Relaxed structures: Mo3Ge

The amount of Nb in Mo3Ge was varied, by putting it in place of one Ge atom in cells of 32 and 16 atoms. In each cell the atoms and the lattice relaxed.

Mo3Ge (Pm-3n), relaxed in WC (SIESTA):
{"group": "Pm-3n", "cell": {"a": 4.934}, "sites": [["Ge", "2a", 0, 0, 0], ["Mo", "6c", 0, 0.5, 0.25]]}

Nb substituting for Ge in Mo3Ge (Pm-3n), 12.5% Nb, relaxed in r2SCAN (our DFT code):
{"group": "Im-3", "cell": {"a": 9.913}, "sites": [["Ge", "6b", 0, 0, 0.5], ["Ge", "8c", 0.25, 0.25, 0.25], ["Mo", "24g", 0, 0.2471, 0.3745], ["Mo", "24g", 0, 0.254, 0.1256], ["Nb", "2a", 0, 0, 0]]}

Nb substituting for Ge in Mo3Ge (Pm-3n), 12.5% Nb, relaxed in PBEsol (our DFT code):
{"group": "Im-3", "cell": {"a": 9.857}, "sites": [["Ge", "6b", 0, 0, 0.5], ["Ge", "8c", 0.25, 0.25, 0.25], ["Mo", "24g", 0, 0.2472, 0.3746], ["Mo", "24g", 0, 0.2537, 0.1256], ["Nb", "2a", 0, 0, 0]]}

Nb substituting for Ge in Mo3Ge (Pm-3n), 12.5% Nb, relaxed in r2SCAN+D3(BJ) (our DFT code):
{"group": "Im-3", "cell": {"a": 9.869}, "sites": [["Ge", "6b", 0, 0, 0.5], ["Ge", "8c", 0.25, 0.25, 0.25], ["Mo", "24g", 0, 0.2472, 0.3745], ["Mo", "24g", 0, 0.254, 0.1256], ["Nb", "2a", 0, 0, 0]]}

Nb substituting for Ge in Mo3Ge (Pm-3n), 12.5% Nb, relaxed in HSE06 (our DFT code):
{"group": "Im-3", "cell": {"a": 9.865}, "sites": [["Ge", "6b", 0, 0, 0.5], ["Ge", "8c", 0.25, 0.25, 0.25], ["Mo", "24g", 0, 0.247, 0.3745], ["Mo", "24g", 0, 0.2541, 0.1254], ["Nb", "2a", 0, 0, 0]]}

Nb substituting for Ge in Mo3Ge (Pm-3n), 25% Nb, relaxed in r2SCAN (our DFT code):
{"group": "Fm-3", "cell": {"a": 9.954}, "sites": [["Ge", "4b", 0, 0, 0.5], ["Ge", "8c", 0.25, 0.25, 0.25], ["Mo", "48h", 0, 0.2458, 0.3732], ["Nb", "4a", 0, 0, 0]]}

Nb substituting for Ge in Mo3Ge (Pm-3n), 25% Nb, relaxed in PBEsol (our DFT code):
{"group": "Fm-3", "cell": {"a": 9.896}, "sites": [["Ge", "4b", 0, 0, 0.5], ["Ge", "8c", 0.25, 0.25, 0.25], ["Mo", "48h", 0, 0.2461, 0.3734], ["Nb", "4a", 0, 0, 0]]}

Nb substituting for Ge in Mo3Ge (Pm-3n), 25% Nb, relaxed in r2SCAN+D3(BJ) (our DFT code):
{"group": "Fm-3", "cell": {"a": 9.91}, "sites": [["Ge", "4b", 0, 0, 0.5], ["Ge", "8c", 0.25, 0.25, 0.25], ["Mo", "48h", 0, 0.2458, 0.3732], ["Nb", "4a", 0, 0, 0]]}

Nb substituting for Ge in Mo3Ge (Pm-3n), 25% Nb, relaxed in HSE06 (our DFT code):
{"group": "Fm-3", "cell": {"a": 9.905}, "sites": [["Ge", "4b", 0, 0, 0.5], ["Ge", "8c", 0.25, 0.25, 0.25], ["Mo", "48h", 0, 0.2454, 0.3732], ["Nb", "4a", 0, 0, 0]]}

Nb substituting for Ge in Mo3Ge (Pm-3n), 25% Nb, relaxed in WC (SIESTA):
{"group": "Fm-3", "cell": {"a": 9.943}, "sites": [["Ge", "4b", 0, 0, 0.5], ["Ge", "8c", 0.25, 0.25, 0.25], ["Mo", "48h", 0, 0.2464, 0.3736], ["Nb", "4a", 0, 0, 0]]}
